Relaxed structures: SnSi7C8

The amount of P in SnSi7C8 was varied, by putting it in place of one Si atom (site 3 of 7) in cells of 48 and 16 atoms. In each cell the atoms and the lattice relaxed.

P substituting for Si (site 3 of 7) in SnSi7C8 (R3m), 4.76% P, relaxed in r2SCAN (VASP):
48
Lattice="-4.7032 2.7144 -0.0002 4.704 2.7159 0.0004 -1.5695 -0.9061 -20.6253" pbc="T T T"
C -4.648 0.937 -20.268
C -1.628 0.937 -20.268
C -3.137 3.552 -20.268
Sn -1.568 0.904 -18.033
Sn 1.568 0.906 -18.033
Sn -0.001 3.62 -18.033
C -4.702 2.713 -17.097
C -1.569 2.714 -17.097
C 1.568 2.717 -17.097
Si -0.002 0 -15.255
Si -1.568 2.715 -15.255
Si 1.567 2.714 -15.255
C -3.136 1.809 -14.642
C -0.001 1.81 -14.64
C 3.135 1.81 -14.64
Si -3.136 1.81 -12.755
Si 0 1.81 -12.754
Si 3.136 1.811 -12.754
C -1.568 0.905 -12.132
C 1.568 0.905 -12.132
C 0.001 3.62 -12.132
Si -1.57 0.904 -10.25
Si 1.566 0.904 -10.249
Si -0.001 3.619 -10.249
C -0.002 -0.001 -9.627
C -1.57 2.714 -9.626
C 1.566 2.714 -9.627
Si -0.001 0 -7.739
Si -1.568 2.715 -7.737
Si 1.568 2.715 -7.739
C -1.568 0.903 -7.109
C 1.567 0.906 -7.108
C 0.001 3.621 -7.108
Si -1.568 0.904 -5.23
Si 1.567 0.906 -5.23
Si 0.001 3.62 -5.23
C -3.131 1.812 -4.603
C -0.006 1.813 -4.603
C -1.568 4.518 -4.603
Si -3.148 1.803 -2.728
Si 0.012 1.803 -2.728
Si 3.136 1.824 -2.727
C 0 0 -2.109
C -1.568 2.715 -2.055
C 1.568 2.715 -2.109
Si -0.001 -0.001 -0.23
P -1.568 2.715 -0.227
Si 1.567 2.715 -0.23

P substituting for Si (site 3 of 7) in SnSi7C8 (R3m), 4.76% P, relaxed in PBEsol (VASP):
48
Lattice="-4.704 2.7147 -0.0004 4.7051 2.7165 0.0007 -1.5708 -0.9069 -20.6197" pbc="T T T"
C -4.65 0.936 -20.257
C -1.629 0.937 -20.258
C -3.139 3.552 -20.258
Sn -1.569 0.905 -18.035
Sn 1.567 0.904 -18.034
Sn 0.001 3.621 -18.034
C 0 0 -17.099
C -1.568 2.715 -17.1
C 1.568 2.716 -17.099
Si -0.002 0 -15.252
Si -1.568 2.715 -15.253
Si 1.567 2.714 -15.252
C -3.137 1.809 -14.644
C -0.001 1.81 -14.64
C 3.135 1.81 -14.64
Si -3.137 1.81 -12.753
Si 0 1.81 -12.751
Si 3.136 1.811 -12.751
C -1.568 0.905 -12.132
C 1.568 0.905 -12.131
C 0.001 3.621 -12.131
Si -1.571 0.904 -10.246
Si 1.566 0.904 -10.246
Si -0.002 3.619 -10.246
C -0.003 -0.002 -9.626
C -1.571 2.714 -9.624
C 1.566 2.714 -9.626
Si -0.001 0 -7.735
Si -1.568 2.715 -7.733
Si 1.568 2.715 -7.735
C -1.568 0.903 -7.107
C 1.567 0.906 -7.106
C 0.002 3.621 -7.107
Si -1.569 0.903 -5.225
Si 1.566 0.906 -5.225
Si 0.001 3.621 -5.225
C -3.132 1.812 -4.6
C -0.007 1.813 -4.6
C -1.569 4.518 -4.6
Si -3.147 1.803 -2.722
Si 0.011 1.804 -2.722
Si 3.136 1.823 -2.722
C 0 0 -2.105
C 1.568 2.716 -2.105
C -1.568 2.715 -2.047
Si -0.001 -0.001 -0.227
P -1.569 2.715 -0.221
Si 1.567 2.715 -0.227

P substituting for Si (site 3 of 7) in SnSi7C8 (R3m), 14.3% P, relaxed in r2SCAN (VASP):
16
Lattice="3.1437 0 0 -1.5719 -2.7226 0 0 1.815 -20.4897" pbc="T T T"
C 1.572 0.908 -20.193
Sn 1.572 0.908 -17.951
C 0 0 -17.021
Si 0 0 -15.175
C 1.572 -0.908 -14.567
Si 1.572 -0.908 -12.677
C 1.572 0.908 -12.06
Si 0 -1.815 -10.173
C 0 0 -9.555
Si 0 0 -7.664
C 0 -1.815 -7.04
Si 0 -1.815 -5.164
C 1.572 -0.908 -4.54
Si 1.572 -0.908 -2.678
C 0 0 -2.035
P 0 0 -0.24

P substituting for Si (site 3 of 7) in SnSi7C8 (R3m), 14.3% P, relaxed in PBEsol (VASP):
16
Lattice="3.1429 0 0 -1.5714 -2.7218 0 0 1.8145 -20.4831" pbc="T T T"
C 1.571 0.907 -20.185
Sn 1.571 0.907 -17.95
C 0 0 -17.022
Si 0 0 -15.17
C 1.571 -0.907 -14.566
Si 1.571 -0.907 -12.672
C 1.571 0.907 -12.058
Si 0 -1.815 -10.169
C 0 0 -9.553
Si 0 0 -7.66
C 0 -1.815 -7.038
Si 0 -1.815 -5.159
C 1.571 -0.907 -4.537
Si 1.571 -0.907 -2.674
C 0 0 -2.031
P 0 0 -0.238
